Relaxed structures: V2RuNiSi2

In V2RuNiSi2, every Ru atom was replaced by Mo, Pd or Ir. Each began in the structure of V2RuNiSi2, and the atoms and the lattice relaxed within its symmetry.

V2RuNiSi2 (R3m), unstable to distortion according to a learned potential, relaxed in PBEsol (VASP):
{"group": "R3m", "cell": {"a": 3.981, "c": 19.028}, "sites": [["Ni", "3a", 0, 0, 0.5014], ["Ru", "3a", 0, 0, 0.9971], ["Si", "3a", 0, 0, 0.1292], ["Si", "3a", 0, 0, 0.374], ["V", "3a", 0, 0, 0.6298], ["V", "3a", 0, 0, 0.8685]]}

V2IrNiSi2 (R3m), relaxed in PBEsol (VASP):
{"group": "R3m", "cell": {"a": 3.932, "c": 19.641}, "sites": [["Ir", "3a", 0, 0, 0.0017], ["Ni", "3a", 0, 0, 0.4977], ["Si", "3a", 0, 0, 0.1294], ["Si", "3a", 0, 0, 0.3772], ["V", "3a", 0, 0, 0.6249], ["V", "3a", 0, 0, 0.8691]]}
